Orthorhombic W2HfTiO8 from first principles

This crystal was modelled from WTiO4 (P-421m; itself made from TiO2 by substitution) by replacing 50% of the Ti by Hf in an ordered pattern.

Method
The geometry is from PBE (420 eV cutoff) under symmetry constraints. Values from the machine-learned potential PET-OMat-S and r2SCAN follow a separate relaxation.

Computing times, on virtual CPUs of a shared Intel Xeon (Granite Rapids) server
Method | k-points | One run
PBE | 7×7×6 | 3 min on 1 CPU
r2SCAN | 7×7×6 | 2.1 min on 1 CPU
PET-OMat-S | n/a | under 1 s on 1 CPU
One run is the wall time to compute the 12-atom cell from scratch, at fixed geometry with those k-points, plus any analysis of its bands, orbitals and charges, which differs between methods.

The density of states is a broadened average over interpolated bands, and can be 20% or more from the value at the Fermi level itself.

Structure
data_W2HfTiO8
_symmetry_space_group_name_H-M 'Cmm2'
_symmetry_Int_Tables_number 35
_cell_length_a 6.859
_cell_length_b 6.887
_cell_length_c 5.916
_cell_angle_alpha 90
_cell_angle_beta 90
_cell_angle_gamma 90
loop_
_atom_site_label
_atom_site_fract_x
_atom_site_fract_y
_atom_site_fract_z
O1 0 0.2882 0.1348
O2 0.1931 0 0.8708
O3 0 0.2852 0.602
O4 0.2187 0 0.3965
Hf1 0 0.5 0.8756
Ti1 0 0 0.137
W1 0 0.5 0.3651
W2 0 0 0.614

Properties
Method | Formation energy (eV/atom) | Volume per atom (Å³) | Density of states within 0.4 eV of E_F (states/eV per atom)
PBE | −2.458 | 11.64 | 0.42
PET-OMat-S | n/a | 12.06 | n/a
r2SCAN | −2.688 | 11.38 | 0.31

It has no band gap in PBE.

Stability
At 0 K, PET-OMat-S finds it unstable, with imaginary vibration at the zone centre (down to 223i cm⁻¹).